Relaxed structures: CuSbSe2

Films of CuSbSe2 with (010) faces were cut to different thicknesses. Each has the bulk's composition, and bare surfaces. Indices refer to the conventional cell of the ordered crystal (Pnma). The in-plane lattice was held at the bulk's, and all atoms relaxed.

CuSbSe2 (Pnma), relaxed in PBE (GPAW):
{"group": "Pnma", "cell": {"a": 6.462, "b": 4.045, "c": 15.039}, "sites": [["Cu", "4c", 0.2469, 0.25, 0.17], ["Sb", "4c", 0.2315, 0.25, 0.9405], ["Se", "4c", 0.127, 0.75, 0.8238], ["Se", "4c", 0.1299, 0.25, 0.5958]]}

The (010) surface of CuSbSe2 (Pnma), 4.0 Å film, relaxed in PBE (GPAW):
16
Lattice="15.0391 0 0 0 6.4625 0 0 0 15.0238" pbc="T T F"
Se 4.613 1.661 6.227
Se 2.907 4.892 6.227
Se 8.492 1.439 6.61
Se 14.066 4.67 6.61
Sb 13.831 1.818 6.929
Sb 8.728 5.049 6.929
Cu 2.555 0.615 7.107
Cu 4.965 3.846 7.107
Cu 10.074 2.616 7.917
Cu 12.484 5.847 7.917
Sb 6.311 1.413 8.094
Sb 1.208 4.645 8.094
Se 0.973 1.792 8.413
Se 6.547 5.023 8.413
Se 12.132 1.57 8.797
Se 10.426 4.802 8.797

The (010) surface of CuSbSe2 (Pnma), 6.1 Å film, relaxed in PBE (GPAW):
24
Lattice="15.0391 0 0 0 6.4625 0 0 0 17.0475" pbc="T T F"
Se 9.206 0.972 6.412
Se 13.353 4.203 6.412
Se 5.058 2.255 6.457
Se 2.462 5.487 6.457
Sb 14.153 1.872 6.611
Sb 8.406 5.104 6.611
Cu 3.107 1.167 7.179
Cu 4.412 4.398 7.179
Se 12.491 0.939 8.524
Cu 10.126 1.683 8.524
Sb 6.61 1.83 8.524
Se 1.244 2.292 8.524
Se 10.068 4.17 8.524
Cu 12.433 4.914 8.524
Sb 0.91 5.062 8.524
Se 6.275 5.523 8.524
Cu 3.107 1.167 9.869
Cu 4.412 4.398 9.869
Sb 14.153 1.872 10.436
Sb 8.406 5.104 10.436
Se 9.206 0.972 10.635
Se 5.058 2.255 10.591
Se 13.353 4.203 10.635
Se 2.462 5.487 10.591

The (010) surface of CuSbSe2 (Pnma), 8.1 Å film, relaxed in PBE (GPAW):
32
Lattice="15.0391 0 0 0 6.4625 0 0 0 19.0713" pbc="T T F"
Se 4.843 2.29 6.12
Se 2.676 5.521 6.12
Se 8.967 0.895 6.487
Se 13.591 4.126 6.487
Cu 2.862 1.245 7.022
Sb 14.179 1.658 7.02
Cu 4.658 4.476 7.022
Sb 8.379 4.889 7.02
Sb 6.609 1.82 7.916
Sb 0.911 5.051 7.916
Cu 10.109 1.786 8.407
Cu 12.449 5.017 8.407
Se 1.329 2.358 8.464
Se 6.191 5.589 8.464
Se 12.387 0.933 8.835
Se 10.171 4.164 8.835
Se 4.868 2.298 10.237
Se 2.652 5.529 10.237
Se 8.848 0.874 10.608
Se 13.71 4.105 10.608
Cu 2.59 1.446 10.664
Cu 4.93 4.677 10.664
Sb 14.128 1.411 11.155
Sb 8.431 4.643 11.155
Cu 10.381 1.987 12.049
Cu 12.177 5.218 12.049
Sb 6.66 1.573 12.052
Sb 0.86 4.804 12.052
Se 1.448 2.336 12.585
Se 6.072 5.568 12.585
Se 12.363 0.942 12.951
Se 10.196 4.173 12.951

The (010) surface of CuSbSe2 (Pnma), 10.1 Å film, relaxed in PBE (GPAW):
40
Lattice="15.0391 0 0 0 6.4625 0 0 0 21.0951" pbc="T T F"
Se 8.83 0.935 6.408
Se 13.729 4.167 6.408
Se 4.918 2.327 6.493
Se 2.601 5.559 6.493
Sb 14.353 1.736 6.773
Sb 8.206 4.967 6.773
Cu 2.969 1.268 7.349
Cu 4.551 4.499 7.349
Se 12.379 0.885 8.399
Cu 10.006 1.68 8.371
Sb 6.638 1.852 8.351
Se 10.18 4.116 8.399
Cu 12.553 4.911 8.371
Sb 0.882 5.083 8.351
Se 1.276 2.369 8.615
Se 6.243 5.601 8.615
Se 9.259 0.883 10.548
Cu 2.623 1.393 10.548
Sb 13.924 1.596 10.548
Se 4.889 2.224 10.548
Se 13.299 4.114 10.548
Cu 4.896 4.624 10.548
Sb 8.634 4.827 10.548
Se 2.63 5.455 10.548
Se 1.276 2.369 12.48
Se 6.243 5.601 12.48
Se 12.379 0.885 12.696
Cu 10.006 1.68 12.724
Sb 6.638 1.852 12.744
Se 10.18 4.116 12.696
Cu 12.553 4.911 12.724
Sb 0.882 5.083 12.744
Cu 2.969 1.268 13.746
Cu 4.551 4.499 13.746
Sb 14.353 1.736 14.322
Sb 8.206 4.967 14.322
Se 4.918 2.327 14.602
Se 2.601 5.559 14.602
Se 8.83 0.935 14.687
Se 13.729 4.167 14.687
